Crystal record: AlTiPt6 (P4/mmm)

This crystal was built from MgTiPt6 (P4/mmm) by replacing Mg by Ca, then replacing Ca by Al.

Method
We optimised the atoms and lattice with plane-wave r2SCAN in VASP, keeping the symmetry. For comparison we relaxed it with the machine-learned potential PET-MAD-S 1.6.

Computing times, on virtual CPUs of a shared Intel Xeon server
Method | k-points | One run
r2SCAN (VASP) | 10×10×5 | not given
r2SCAN (GPAW) | 10×10×5 | 3.8 min on 8 CPUs
PET-MAD-S 1.6 | n/a | under 1 s on 1 CPU
One run is the wall time to compute the 8-atom cell from scratch, at fixed geometry with those k-points, plus any analysis of its bands, orbitals and charges, which differs between methods.

The density of states is a broadened average over interpolated bands, and can be 20% or more from the value at the Fermi level itself.

Structure
The crystal is tetragonal (P4/mmm). Its primitive cell in extended XYZ format, in Å:
8
Lattice="3.9104 0 0 0 3.9104 0 0 0 7.8011" pbc="T T T"
Al 0 0 0
Ti 0 0 3.901
Pt 1.955 1.955 0
Pt 1.955 1.955 3.901
Pt 0 1.955 1.963
Pt 0 1.955 5.838
Pt 1.955 0 1.963
Pt 1.955 0 5.838

Stability
At 0 K, PET-MAD-S 1.6 finds no imaginary vibration in a supercell of 32 atoms.

Properties
Property | r2SCAN | PET-MAD-S 1.6
Formation energy (eV/atom) | −0.856 | −0.850
Volume per atom (Å³) | 14.91 | 14.92
Bulk modulus (GPa) | n/a | 197
Density of states at E_F (states/eV per atom) | 0.49 | n/a

It has no band gap in r2SCAN, and the states at the Fermi level are mainly Pt d.